Crystal record: In2BPAs2 (Imm2)

The starting structure is that of InAs (F-43m), with 1/3 of the In replaced by B and 1/3 of the As replaced by P in one ordered arrangement.

Structure relaxed by r2SCAN in the program VASP. Relaxed separately: PBEsol (VASP) and the machine-learned potential SevenNet-l3i5.

Computing times, on virtual CPUs of a shared Intel Xeon server
Method | k-points | One run
r2SCAN (VASP) | 10×10×10 | not given
r2SCAN (GPAW) | 10×10×10 | 16 min on 8 CPUs
PBEsol (VASP) | 10×10×10 | not given
OFR2 (VASP) | 10×10×10 | not given
revTPSS (VASP) | 10×10×10 | not given
SevenNet-l3i5 | n/a | under 1 s on 1 CPU
One run is the wall time to compute the 6-atom cell from scratch, at fixed geometry with those k-points, plus any analysis of its bands, orbitals and charges, which differs between methods.

The formation energy's elemental references include orthorhombic P. The density of states is a broadened average over interpolated bands, and can be 20% or more from the value at the Fermi level itself.

{"space_group": "Imm2 (No. 44)", "abc_angstrom": [3.848, 3.9, 17.652], "angles": [90, 90, 90], "sites": [["B", "2b", 0, 0.5, 0.0868], ["P", "2a", 0, 0, 0.6448], ["As", "2a", 0, 0, 0.0244], ["As", "2a", 0, 0, 0.3319], ["In", "2b", 0, 0.5, 0.4264], ["In", "2b", 0.5, 0, 0.2357]]}

Property | r2SCAN | PBEsol | SevenNet-l3i5
Formation energy (eV/atom) | −0.001 | 0.121 | 0.053
Volume per atom (Å³) | 22.08 | 21.74 | 22.31
Bulk modulus (GPa) | n/a | n/a | 38
Density of states at E_F (states/eV per atom) | 0.03 | 0.09 | n/a

It has no band gap in r2SCAN.

At 0 K, SevenNet-l3i5 finds no imaginary vibration in a supercell of 24 atoms.